Computed properties of HfZrN2Cl2 (C2/m)

The starting structure is that of ZrNCl (R-3m), with 1/2 of the Zr replaced by Hf in one ordered arrangement.

Structure relaxed by PBE+D3(BJ) in the program GPAW. Relaxed separately: the machine-learned potential PET-OMat-S+D3(BJ).

Computing times, on virtual CPUs of a shared server
Method | k-points | One run
PBE+D3(BJ) (GPAW) | 7×5×7 | 7.6 min on 8 CPUs
PET-OMat-S+D3(BJ) | n/a | under 1 s on 1 CPU
One run is the wall time to compute the 12-atom cell from scratch, at fixed geometry with those k-points, plus any analysis of its bands, orbitals and charges, which differs between methods.

In PBE+D3(BJ), the conduction edge lies off the points of symmetry and was only roughly located, which at times puts the electron mass 10% or more off.

Monoclinic, C2/m (No. 12), with a = 18.466 Å, b = 3.585 Å, c = 6.210 Å, β = 96.4°
N 4i (0.2970, 0, 0.099), 4i (0.2034, 0, 0.401)
Cl 4i (0.5806, 0, 0.196), 4i (0.0809, 0, 0.691)
Zr 4i (0.1788, 0, 0.060)
Hf 4i (0.3213, 0, 0.441)

Hf has 3 Cl at 2.73 and 4 N at 2.12 to 2.16 Å; Zr has 3 Cl at 2.75 to 2.76 and 4 N at 2.12 to 2.17 Å.

Property | PBE+D3(BJ) | PET-OMat-S+D3(BJ)
Band gap (eV) | 1.96 | n/a
Formation energy (eV/atom) | −1.951 | −2.085
Volume per atom (Å³) | 17.02 | 16.97
Bulk modulus (GPa) | n/a | 55
Harmonic-mean electron mass (m_e) | 0.909 | n/a
Harmonic-mean hole mass (m_e) | 0.95 | n/a

In PBE+D3(BJ) the gap is indirect; the valence edge is mainly N p and Cl p; the conduction edge is mainly Zr d and Hf d.

At 0 K, PET-OMat-S+D3(BJ) finds no imaginary vibration in a supercell of 48 atoms.